Relaxed structures: BeCd2O3

Biaxial strain was applied to BeCd2O3 in the (001) plane. Positive strain is tensile. Indices refer to the conventional cell of the ordered crystal (Imm2). The atoms and the rest of the lattice relaxed, so that the only stress is the imposed one.

BeCd2O3 (Imm2), relaxed in HSE06 (our DFT code):
{"group": "Imm2", "cell": {"a": 3.169, "b": 9.842, "c": 4.759}, "sites": [["Be", "2a", 0, 0, 0.9896], ["Cd", "4d", 0, 0.3408, 0.9957], ["O", "2b", 0, 0.5, 0.6778], ["O", "4d", 0, 0.1388, 0.8085]]}

BeCd2O3 (Imm2), relaxed in MS1 (VASP):
{"group": "Imm2", "cell": {"a": 3.165, "b": 9.9, "c": 4.828}, "sites": [["Be", "2a", 0, 0, 0.0095], ["Cd", "4d", 0, 0.341, 0.0056], ["O", "2b", 0, 0.5, 0.3251], ["O", "4d", 0, 0.1379, 0.1892]]}

BeCd2O3 (Imm2), -0.8% biaxial strain in the (001) plane, relaxed in HSE06 (our DFT code):
{"group": "Imm2", "cell": {"a": 3.144, "b": 9.763, "c": 4.806}, "sites": [["Be", "2a", 0, 0, 0.01], ["Cd", "4d", 0, 0.3409, 0.0038], ["O", "2b", 0, 0.5, 0.3224], ["O", "4d", 0, 0.1389, 0.1921]]}

BeCd2O3 (Imm2), -0.8% biaxial strain in the (001) plane, relaxed in PBEsol (our DFT code):
{"group": "Imm2", "cell": {"a": 3.097, "b": 9.74, "c": 4.832}, "sites": [["Be", "2a", 0, 0, 0.0065], ["Cd", "4d", 0, 0.341, 0.0059], ["O", "2b", 0, 0.5, 0.3243], ["O", "4d", 0, 0.1389, 0.1909]]}

BeCd2O3 (Imm2), -0.8% biaxial strain in the (001) plane, relaxed in r2SCAN (our DFT code):
{"group": "Imm2", "cell": {"a": 3.112, "b": 9.772, "c": 4.84}, "sites": [["Be", "2a", 0, 0, 0.0083], ["Cd", "4d", 0, 0.3408, 0.0055], ["O", "2b", 0, 0.5, 0.3235], ["O", "4d", 0, 0.1385, 0.1907]]}

BeCd2O3 (Imm2), -0.8% biaxial strain in the (001) plane, relaxed in MS1 (VASP):
{"group": "Imm2", "cell": {"a": 3.139, "b": 9.821, "c": 4.877}, "sites": [["Be", "2a", 0, 0, 0.0092], ["Cd", "4d", 0, 0.3411, 0.005], ["O", "2b", 0, 0.5, 0.3254], ["O", "4d", 0, 0.138, 0.1898]]}

BeCd2O3 (Imm2), -1.6% biaxial strain in the (001) plane, relaxed in HSE06 (our DFT code):
{"group": "Imm2", "cell": {"a": 3.119, "b": 9.685, "c": 4.854}, "sites": [["Be", "2a", 0, 0, 0.9903], ["Cd", "4d", 0, 0.341, 0.9966], ["O", "2b", 0, 0.5, 0.6775], ["O", "4d", 0, 0.1389, 0.8074]]}

BeCd2O3 (Imm2), -1.6% biaxial strain in the (001) plane, relaxed in PBEsol (our DFT code):
{"group": "Imm2", "cell": {"a": 3.072, "b": 9.662, "c": 4.881}, "sites": [["Be", "2a", 0, 0, 0.9937], ["Cd", "4d", 0, 0.3412, 0.9947], ["O", "2b", 0, 0.5, 0.6755], ["O", "4d", 0, 0.139, 0.8086]]}

BeCd2O3 (Imm2), -1.6% biaxial strain in the (001) plane, relaxed in r2SCAN (our DFT code):
{"group": "Imm2", "cell": {"a": 3.087, "b": 9.693, "c": 4.888}, "sites": [["Be", "2a", 0, 0, 0.0081], ["Cd", "4d", 0, 0.341, 0.005], ["O", "2b", 0, 0.5, 0.3237], ["O", "4d", 0, 0.1386, 0.1912]]}

BeCd2O3 (Imm2), -1.6% biaxial strain in the (001) plane, relaxed in MS1 (VASP):
{"group": "Imm2", "cell": {"a": 3.114, "b": 9.742, "c": 4.925}, "sites": [["Be", "2a", 0, 0, 0.0089], ["Cd", "4d", 0, 0.3413, 0.0045], ["O", "2b", 0, 0.5, 0.3257], ["O", "4d", 0, 0.1381, 0.1903]]}

BeCd2O3 (Imm2), -2.4% biaxial strain in the (001) plane, relaxed in HSE06 (our DFT code):
{"group": "Imm2", "cell": {"a": 3.094, "b": 9.606, "c": 4.9}, "sites": [["Be", "2a", 0, 0, 0.0093], ["Cd", "4d", 0, 0.3411, 0.003], ["O", "2b", 0, 0.5, 0.3227], ["O", "4d", 0, 0.1391, 0.1931]]}

BeCd2O3 (Imm2), -2.4% biaxial strain in the (001) plane, relaxed in PBEsol (our DFT code):
{"group": "Imm2", "cell": {"a": 3.048, "b": 9.583, "c": 4.928}, "sites": [["Be", "2a", 0, 0, 0.0061], ["Cd", "4d", 0, 0.3415, 0.0048], ["O", "2b", 0, 0.5, 0.3248], ["O", "4d", 0, 0.1391, 0.1918]]}

BeCd2O3 (Imm2), -2.4% biaxial strain in the (001) plane, relaxed in r2SCAN (our DFT code):
{"group": "Imm2", "cell": {"a": 3.062, "b": 9.614, "c": 4.936}, "sites": [["Be", "2a", 0, 0, 0.9922], ["Cd", "4d", 0, 0.3412, 0.9956], ["O", "2b", 0, 0.5, 0.676], ["O", "4d", 0, 0.1388, 0.8083]]}

BeCd2O3 (Imm2), -2.4% biaxial strain in the (001) plane, relaxed in MS1 (VASP):
{"group": "Imm2", "cell": {"a": 3.089, "b": 9.663, "c": 4.972}, "sites": [["Be", "2a", 0, 0, 0.9914], ["Cd", "4d", 0, 0.3416, 0.996], ["O", "2b", 0, 0.5, 0.6739], ["O", "4d", 0, 0.1383, 0.8093]]}

BeCd2O3 (Imm2), -2.4% biaxial strain in the (001) plane, other dimensions held, relaxed in HSE06 (our DFT code):
{"group": "Imm2", "cell": {"a": 3.094, "b": 9.606, "c": 4.758}, "sites": [["Be", "2a", 0, 0, 0.0074], ["Cd", "4d", 0, 0.3412, 0.0046], ["O", "2b", 0, 0.5, 0.3249], ["O", "4d", 0, 0.1389, 0.1914]]}

BeCd2O3 (Imm2), -2.4% biaxial strain in the (001) plane, other dimensions held, relaxed in PBEsol (our DFT code):
{"group": "Imm2", "cell": {"a": 3.048, "b": 9.583, "c": 4.783}, "sites": [["Be", "2a", 0, 0, 0.0043], ["Cd", "4d", 0, 0.3414, 0.0066], ["O", "2b", 0, 0.5, 0.3265], ["O", "4d", 0, 0.1389, 0.1901]]}

BeCd2O3 (Imm2), -2.4% biaxial strain in the (001) plane, other dimensions held, relaxed in r2SCAN (our DFT code):
{"group": "Imm2", "cell": {"a": 3.062, "b": 9.614, "c": 4.791}, "sites": [["Be", "2a", 0, 0, 0.994], ["Cd", "4d", 0, 0.3412, 0.9938], ["O", "2b", 0, 0.5, 0.6742], ["O", "4d", 0, 0.1385, 0.81]]}

BeCd2O3 (Imm2), -2.4% biaxial strain in the (001) plane, other dimensions held, relaxed in MS1 (VASP):
{"group": "Imm2", "cell": {"a": 3.089, "b": 9.663, "c": 4.828}, "sites": [["Be", "2a", 0, 0, 0.9933], ["Cd", "4d", 0, 0.3415, 0.9941], ["O", "2b", 0, 0.5, 0.6723], ["O", "4d", 0, 0.1381, 0.8109]]}
